Relaxed structures: V4Co3Ni5Sn4

In V4Co3Ni5Sn4, every V atom was replaced by Ti or Mo. Each began in the structure of V4Co3Ni5Sn4, and the atoms and the lattice relaxed within its symmetry.

Ti4Co3Ni5Sn4 (P-43m), held on the lattice of V4Co3Ni5Sn4, relaxed in PBE (VASP):
{"group": "P-43m", "cell": {"a": 6.023}, "sites": [["Co", "3c", 0, 0.5, 0.5], ["Ni", "1a", 0, 0, 0], ["Ni", "1b", 0.5, 0.5, 0.5], ["Ni", "3d", 0, 0, 0.5], ["Sn", "4e", 0.249, 0.249, 0.249], ["Ti", "4e", 0.2528, 0.2528, 0.7472]]}
